Relaxed structures from a DFT study of Y on Ti's site in TiO2 (P42/mnm)

They can include metastable forms and reference structures, such as a clean host or a free molecule. Learned potentials proposed many of the starting structures, and made any amorphous part.

A periodic cell (O52Ti25Y, charge +1), relaxed in DD-RSH-CAM:
78
Lattice="9.1927 0 -2.9531 0 4.5963 -8.8593 4.5963 9.1927 0" pbc="T T T"
Ti 6.541 6.903 -10.386
Ti 11.474 11.465 -10.411
O 10.136 8.302 -10.329
O 8.272 9.985 -10.288
O 10.055 12.86 -10.32
O 8.29 6.062 -9.777
O 8 7.284 -9.093
Ti 4.55 4.57 -8.865
O 3.269 7.821 -8.851
Ti 9.343 9.328 -8.866
O 12.381 12.45 -8.874
O 5.888 6.018 -8.839
O 1.547 6.103 -8.842
Ti 4.546 9.221 -8.814
O 10.609 10.613 -8.848
O 5.948 10.671 -8.843
O 7.732 12.402 -8.85
Ti 9.324 4.548 -8.607
O 12.924 10.119 -7.454
O 5.475 3.712 -7.408
O 3.702 5.468 -7.356
Ti 2.372 6.889 -7.352
O 5.558 8.318 -7.424
O 10.101 8.289 -7.388
O 8.276 9.98 -7.438
O 3.716 10.09 -7.372
Ti 11.606 11.545 -7.422
Ti 6.77 11.588 -7.352
O 8.299 5.454 -7.269
Ti 6.823 6.759 -7.27
O 0.88 3.724 -7.201
Ti 9.18 9.199 -5.977
O 10.537 10.628 -5.968
O 3.216 3.158 -5.904
O 7.739 3.227 -5.923
Ti 4.56 4.479 -5.934
O 1.477 5.994 -5.868
O 5.998 5.964 -5.894
O 10.587 5.986 -5.897
O 7.766 7.739 -5.919
O 3.235 7.801 -5.885
Ti 4.673 9.197 -5.895
O 6.033 10.593 -5.885
Ti 9.222 4.647 -5.76
O 12.816 10.173 -4.73
Ti 6.827 2.321 -4.543
O 5.516 8.294 -4.467
O 10.059 8.261 -4.459
Ti 2.381 2.192 -4.364
O 5.467 3.695 -4.415
O 10.085 3.676 -4.393
O 3.711 5.491 -4.44
O 8.282 5.465 -4.367
Ti 6.92 6.903 -4.389
Ti 11.412 6.862 -4.42
Ti 2.336 6.951 -4.433
O 8.323 10.06 -4.425
O 0.922 3.689 -4.323
O 6.101 1.259 -2.973
O 7.781 3.077 -2.968
O 3.225 3.202 -2.957
Ti 4.526 4.7 -2.991
O 5.987 6.018 -2.954
O 3.194 7.767 -2.956
Ti 9.177 9.083 -2.956
Ti 4.582 9.169 -2.968
Y 8.971 0.295 -2.865
O 1.467 1.402 -2.945
Ti 9.089 4.461 -2.853
O 10.568 5.971 -2.937
O 12.27 7.736 -2.946
O 7.795 7.759 -2.948
O 5.485 8.315 -1.558
O 3.745 0.896 -1.518
Ti 2.347 2.334 -1.462
O 5.494 3.764 -1.476
O 3.691 5.496 -1.48
Ti 6.753 6.96 -1.434

A periodic cell (O52Ti25Y, charge -1), relaxed in DD-RSH-CAM:
78
Lattice="9.1927 0 -2.9531 0 4.5963 -8.8593 4.5963 9.1927 0" pbc="T T T"
Ti 6.89 6.893 -10.314
O 10.083 8.289 -10.312
O 8.287 10.051 -10.333
Ti 11.473 11.43 -10.331
O 10.063 12.884 -10.315
O 8.229 5.554 -10.065
Ti 4.616 4.628 -8.852
O 1.546 6.114 -8.857
O 3.245 7.842 -8.857
Ti 4.631 9.202 -8.873
O 5.983 10.657 -8.859
O 7.743 12.418 -8.86
O 12.348 12.36 -8.858
Ti 9.214 4.615 -8.781
O 5.953 6.032 -8.827
O 10.621 6.015 -8.846
O 7.755 7.814 -8.827
Ti 9.15 9.209 -8.848
O 10.563 10.582 -8.846
O 5.47 3.712 -7.4
O 3.71 5.494 -7.361
Ti 6.93 6.88 -7.36
Ti 11.463 6.918 -7.382
Ti 2.325 6.959 -7.375
O 5.498 8.33 -7.395
O 10.076 8.294 -7.373
O 3.705 10.089 -7.386
O 8.293 10.074 -7.376
O 12.894 10.096 -7.443
Ti 6.882 11.549 -7.359
Ti 11.495 11.505 -7.408
O 8.293 5.498 -7.323
O 0.94 3.653 -7.162
O 3.231 3.175 -5.887
O 7.743 3.217 -5.935
Ti 9.187 4.545 -5.867
Ti 4.569 4.589 -5.913
O 6.006 6.001 -5.904
O 10.582 5.982 -5.918
O 3.204 7.8 -5.889
O 7.784 7.781 -5.901
Ti 4.633 9.197 -5.932
Ti 9.193 9.216 -5.908
O 6.04 10.578 -5.88
O 10.545 10.617 -5.929
O 12.828 10.15 -4.699
Ti 6.853 2.287 -4.451
O 5.497 8.289 -4.484
Ti 2.305 2.26 -4.401
O 0.89 3.686 -4.369
O 5.497 3.705 -4.429
O 10.084 3.689 -4.427
O 3.714 5.486 -4.433
O 8.287 5.454 -4.409
Ti 11.449 6.838 -4.439
Ti 6.887 6.87 -4.441
O 10.079 8.286 -4.445
O 8.32 10.076 -4.411
Y 9.139 0.052 -2.951
O 1.448 1.414 -2.954
O 6.058 1.359 -2.951
O 3.223 3.204 -2.964
Ti 4.595 4.62 -2.973
O 10.547 5.936 -2.953
O 6.022 5.982 -2.975
O 12.247 7.665 -2.952
O 3.171 7.762 -2.961
O 7.828 7.758 -2.974
Ti 4.561 9.184 -3.029
O 7.813 3.111 -2.949
Ti 9.17 4.582 -2.928
Ti 9.197 9.133 -2.95
O 5.539 8.249 -1.693
O 3.73 0.903 -1.498
Ti 2.359 2.321 -1.475
O 5.506 3.724 -1.479
O 3.707 5.49 -1.496
Ti 6.852 6.945 -1.485

A periodic cell (O52Ti25Y, net moment 1 μB), relaxed in DD-RSH-CAM:
78
Lattice="9.1927 0 -2.9531 0 4.5963 -8.8593 4.5963 9.1927 0" pbc="T T T"
Ti 6.884 6.91 -10.297
O 10.094 8.269 -10.313
O 8.309 10.025 -10.33
Ti 11.473 11.422 -10.333
O 10.071 12.887 -10.317
O 8.219 5.57 -10.022
Ti 4.611 4.642 -8.868
O 1.549 6.091 -8.865
O 3.245 7.833 -8.858
Ti 4.612 9.22 -8.898
O 5.99 10.649 -8.876
O 10.561 10.581 -8.854
O 7.757 12.405 -8.877
O 12.346 12.37 -8.858
Ti 9.212 4.589 -8.776
O 5.949 6.035 -8.819
O 10.63 6.011 -8.829
O 7.76 7.816 -8.817
Ti 9.213 9.148 -8.799
O 12.872 10.114 -7.473
O 5.463 3.718 -7.398
O 3.708 5.489 -7.362
Ti 2.343 6.941 -7.371
O 5.501 8.327 -7.407
O 10.09 8.295 -7.36
O 3.707 10.088 -7.398
O 8.302 10.067 -7.384
Ti 6.858 11.569 -7.368
Ti 11.439 11.556 -7.414
O 8.296 5.501 -7.314
Ti 6.929 6.883 -7.348
O 0.927 3.671 -7.188
Ti 4.649 9.177 -5.985
O 3.217 3.177 -5.882
O 7.726 3.233 -5.941
Ti 4.567 4.604 -5.908
Ti 9.152 4.578 -5.86
O 6 6.005 -5.891
O 10.588 5.992 -5.92
O 3.212 7.799 -5.895
O 7.776 7.784 -5.888
Ti 9.159 9.247 -5.893
O 6.034 10.584 -5.893
O 10.531 10.633 -5.927
O 12.806 10.18 -4.713
Ti 6.838 2.305 -4.454
O 5.482 8.309 -4.489
Ti 2.287 2.275 -4.408
O 0.878 3.676 -4.356
O 5.488 3.716 -4.423
O 10.086 3.682 -4.427
O 3.715 5.492 -4.427
O 8.288 5.452 -4.392
Ti 2.292 6.883 -4.431
Ti 6.853 6.909 -4.418
Ti 11.439 6.856 -4.432
O 10.078 8.29 -4.437
O 8.314 10.078 -4.403
Ti 4.474 9.275 -3.116
O 3.211 3.199 -2.969
Ti 9.223 4.525 -2.969
Ti 4.588 4.609 -2.964
O 12.265 7.666 -2.957
Ti 9.215 9.14 -2.951
Y 9.061 0.131 -2.933
O 1.434 1.377 -2.936
O 6.067 1.355 -2.944
O 7.825 3.099 -2.94
O 10.552 5.937 -2.949
O 6.013 5.998 -2.945
O 3.21 7.778 -2.935
O 7.818 7.76 -2.947
O 5.557 8.235 -1.695
O 3.739 0.908 -1.495
Ti 2.372 2.301 -1.47
O 5.502 3.727 -1.483
O 3.696 5.482 -1.494
Ti 7.04 6.766 -1.468
